Relaxed structures: FeCoO2

The Fe and Co atoms of FeCoO2 were arranged in different patterns on the sites that they share. All patterns used one cell of 12 atoms with 6 of these sites, and the atoms and the lattice relaxed.

FeCoO2 (P3m1), spin-polarized, relaxed in PBEsol (VASP):
{"group": "P3m1", "cell": {"a": 3.057, "c": 13.786}, "sites": [["Co", "1b", "1/3", "2/3", 0.1705], ["Co", "1b", "1/3", "2/3", 0.6629], ["Co", "1c", "2/3", "1/3", 0.3334], ["Fe", "1a", 0, 0, 0.0052], ["Fe", "1a", 0, 0, 0.4978], ["Fe", "1c", "2/3", "1/3", 0.8302], ["O", "1a", 0, 0, 0.251], ["O", "1a", 0, 0, 0.7475], ["O", "1b", "1/3", "2/3", 0.415], ["O", "1b", "1/3", "2/3", 0.9176], ["O", "1c", "2/3", "1/3", 0.0868], ["O", "1c", "2/3", "1/3", 0.5821]]}

FeCoO2 (R-3m), spin-polarized, relaxed in PBEsol (VASP):
{"group": "R-3m", "cell": {"a": 3.073, "c": 13.581}, "sites": [["Co", "3b", 0, 0, 0.5], ["Fe", "3a", 0, 0, 0], ["O", "6c", 0, 0, 0.2492]]}

FeCoO2 (P-3m1), spin-polarized, relaxed in PBEsol (VASP):
{"group": "P-3m1", "cell": {"a": 3.045, "c": 13.892}, "sites": [["Co", "1a", 0, 0, 0], ["Co", "2d", "1/3", "2/3", 0.1607], ["Fe", "1b", 0, 0, 0.5], ["Fe", "2d", "1/3", "2/3", 0.6744], ["O", "2c", 0, 0, 0.2444], ["O", "2d", "1/3", "2/3", 0.4136], ["O", "2d", "1/3", "2/3", 0.9185]]}
